Relaxed structures: PtNiCuAl3

In PtNiCuAl3, one Ni atom in 4 was replaced by Fe, Ge or Au. All runs used one cell of 24 atoms, in which the atoms and the lattice relaxed.

PtNiCuAl3 (R3m), relaxed in PBEsol:
{"group": "R3m", "cell": {"a": 4.019, "c": 20.186}, "sites": [["Al", "3a", 0, 0, 0.3796], ["Al", "3a", 0, 0, 0.6262], ["Al", "3a", 0, 0, 0.8734], ["Cu", "3a", 0, 0, 0.0004], ["Ni", "3a", 0, 0, 0.118], ["Pt", "3a", 0, 0, 0.5024]]}

PtNiCuAl3 (R3m), relaxed in r2SCAN+rVV10:
{"group": "R3m", "cell": {"a": 4.017, "c": 20.166}, "sites": [["Al", "3a", 0, 0, 0.1258], ["Al", "3a", 0, 0, 0.3738], ["Al", "3a", 0, 0, 0.6212], ["Cu", "3a", 0, 0, 0.9994], ["Ni", "3a", 0, 0, 0.8822], ["Pt", "3a", 0, 0, 0.4977]]}

Fe substituting for Ni in PtNiCuAl3 (R3m), 1 in 4, spin-polarized, relaxed in r2SCAN:
{"group": "R3m", "cell": {"a": 8.119, "c": 20.056}, "sites": [["Al", "3a", 0, 0, 0.1228], ["Al", "3a", 0, 0, 0.3736], ["Al", "3a", 0, 0, 0.6231], ["Al", "9b", 0.0026, 0.5013, 0.1259], ["Al", "9b", 0.1673, 0.3347, 0.7064], ["Al", "9b", 0.1698, 0.3397, 0.9574], ["Cu", "3a", 0, 0, 0.9972], ["Cu", "9b", 0.167, 0.334, 0.3329], ["Fe", "3a", 0, 0, 0.8761], ["Ni", "9b", 0.0022, 0.5011, 0.881], ["Pt", "3a", 0, 0, 0.4985], ["Pt", "9b", 0.1675, 0.335, 0.8325]]}

Fe substituting for Ni in PtNiCuAl3 (R3m), 1 in 4, spin-polarized, relaxed in PBEsol:
{"group": "R3m", "cell": {"a": 8.076, "c": 20.095}, "sites": [["Al", "3a", 0, 0, 0.3786], ["Al", "3a", 0, 0, 0.6264], ["Al", "3a", 0, 0, 0.8749], ["Al", "9b", 0.0009, 0.5005, 0.6266], ["Al", "9b", 0.0051, 0.5025, 0.3776], ["Al", "9b", 0.1676, 0.3353, 0.207], ["Cu", "3a", 0, 0, 0.0019], ["Cu", "9b", 0.0007, 0.5003, 0.0002], ["Fe", "3a", 0, 0, 0.1215], ["Ni", "9b", 0.1676, 0.3353, 0.452], ["Pt", "3a", 0, 0, 0.5022], ["Pt", "9b", 0.1668, 0.3336, 0.8347]]}

Fe substituting for Ni in PtNiCuAl3 (R3m), 1 in 4, spin-polarized, relaxed in r2SCAN+rVV10:
{"group": "R3m", "cell": {"a": 8.097, "c": 20.016}, "sites": [["Al", "3a", 0, 0, 0.1227], ["Al", "3a", 0, 0, 0.3736], ["Al", "3a", 0, 0, 0.6231], ["Al", "9b", 0.0025, 0.5012, 0.1258], ["Al", "9b", 0.1672, 0.3345, 0.7064], ["Al", "9b", 0.1698, 0.3395, 0.9575], ["Cu", "3a", 0, 0, 0.9973], ["Cu", "9b", 0.167, 0.334, 0.3329], ["Fe", "3a", 0, 0, 0.8763], ["Ni", "9b", 0.0021, 0.501, 0.8811], ["Pt", "3a", 0, 0, 0.4985], ["Pt", "9b", 0.1675, 0.335, 0.8326]]}

Ge substituting for Ni in PtNiCuAl3 (R3m), 1 in 4, relaxed in r2SCAN:
{"group": "R3m", "cell": {"a": 8.117, "c": 20.134}, "sites": [["Al", "3a", 0, 0, 0.3785], ["Al", "3a", 0, 0, 0.6267], ["Al", "3a", 0, 0, 0.8745], ["Al", "9b", 0.0016, 0.5008, 0.6268], ["Al", "9b", 0.0082, 0.5041, 0.3766], ["Al", "9b", 0.168, 0.3359, 0.2085], ["Cu", "3a", 0, 0, 0.0004], ["Cu", "9b", 0.0016, 0.5008, 0.0007], ["Ge", "3a", 0, 0, 0.1196], ["Ni", "9b", 0.001, 0.5005, 0.1184], ["Pt", "3a", 0, 0, 0.5027], ["Pt", "9b", 0.167, 0.334, 0.8349]]}

Ge substituting for Ni in PtNiCuAl3 (R3m), 1 in 4, relaxed in PBEsol:
{"group": "R3m", "cell": {"a": 8.107, "c": 20.083}, "sites": [["Al", "3a", 0, 0, 0.1268], ["Al", "3a", 0, 0, 0.3735], ["Al", "3a", 0, 0, 0.6211], ["Al", "9b", 0.0035, 0.5017, 0.1254], ["Al", "9b", 0.1676, 0.3351, 0.7063], ["Al", "9b", 0.1719, 0.3437, 0.9563], ["Cu", "3a", 0, 0, 0.9995], ["Cu", "9b", 0.1675, 0.3351, 0.3329], ["Ge", "3a", 0, 0, 0.8801], ["Ni", "9b", 0.1671, 0.3342, 0.2147], ["Pt", "3a", 0, 0, 0.4974], ["Pt", "9b", 0.0012, 0.5006, 0.4983]]}

Ge substituting for Ni in PtNiCuAl3 (R3m), 1 in 4, relaxed in r2SCAN+rVV10:
{"group": "R3m", "cell": {"a": 8.098, "c": 20.08}, "sites": [["Al", "3a", 0, 0, 0.1254], ["Al", "3a", 0, 0, 0.3733], ["Al", "3a", 0, 0, 0.6216], ["Al", "9b", 0.0026, 0.5013, 0.1249], ["Al", "9b", 0.1674, 0.3349, 0.7064], ["Al", "9b", 0.1707, 0.3415, 0.9569], ["Cu", "3a", 0, 0, 0.9996], ["Cu", "9b", 0.1675, 0.335, 0.3326], ["Ge", "3a", 0, 0, 0.8803], ["Ni", "9b", 0.1671, 0.3342, 0.2149], ["Pt", "3a", 0, 0, 0.4974], ["Pt", "9b", 0.0006, 0.5003, 0.4986]]}

Au substituting for Ni in PtNiCuAl3 (R3m), 1 in 4, relaxed in r2SCAN:
{"group": "R3m", "cell": {"a": 8.109, "c": 20.396}, "sites": [["Al", "3a", 0, 0, 0.3792], ["Al", "3a", 0, 0, 0.6256], ["Al", "3a", 0, 0, 0.8757], ["Al", "9b", 0.0076, 0.5038, 0.379], ["Al", "9b", 0.1673, 0.3347, 0.2077], ["Al", "9b", 0.1686, 0.3372, 0.96], ["Au", "3a", 0, 0, 0.1133], ["Cu", "3a", 0, 0, 0.9938], ["Cu", "9b", 0.0002, 0.5001, 0.0008], ["Ni", "9b", 0.0002, 0.5001, 0.118], ["Pt", "3a", 0, 0, 0.5022], ["Pt", "9b", 0.0098, 0.5049, 0.5045]]}

Au substituting for Ni in PtNiCuAl3 (R3m), 1 in 4, relaxed in PBEsol:
{"group": "R3m", "cell": {"a": 8.089, "c": 20.374}, "sites": [["Al", "3a", 0, 0, 0.3799], ["Al", "3a", 0, 0, 0.6253], ["Al", "3a", 0, 0, 0.8754], ["Al", "9b", 0.0082, 0.5041, 0.3799], ["Al", "9b", 0.1671, 0.3343, 0.2068], ["Al", "9b", 0.1686, 0.3372, 0.9601], ["Au", "3a", 0, 0, 0.1136], ["Cu", "3a", 0, 0, 0.9938], ["Cu", "9b", 0.0001, 0.5001, 0.0006], ["Ni", "9b", 0.0005, 0.5003, 0.118], ["Pt", "3a", 0, 0, 0.5023], ["Pt", "9b", 0.0097, 0.5049, 0.5046]]}

Au substituting for Ni in PtNiCuAl3 (R3m), 1 in 4, relaxed in r2SCAN+rVV10:
{"group": "R3m", "cell": {"a": 8.086, "c": 20.347}, "sites": [["Al", "3a", 0, 0, 0.1241], ["Al", "3a", 0, 0, 0.3744], ["Al", "3a", 0, 0, 0.6208], ["Al", "9b", 0.0012, 0.5006, 0.1256], ["Al", "9b", 0.0039, 0.502, 0.3732], ["Al", "9b", 0.1704, 0.3408, 0.9544], ["Au", "3a", 0, 0, 0.8866], ["Cu", "3a", 0, 0, 0.0061], ["Cu", "9b", 0.1668, 0.3335, 0.3325], ["Ni", "9b", 0.1668, 0.3337, 0.2153], ["Pt", "3a", 0, 0, 0.4979], ["Pt", "9b", 0.1716, 0.3433, 0.8289]]}
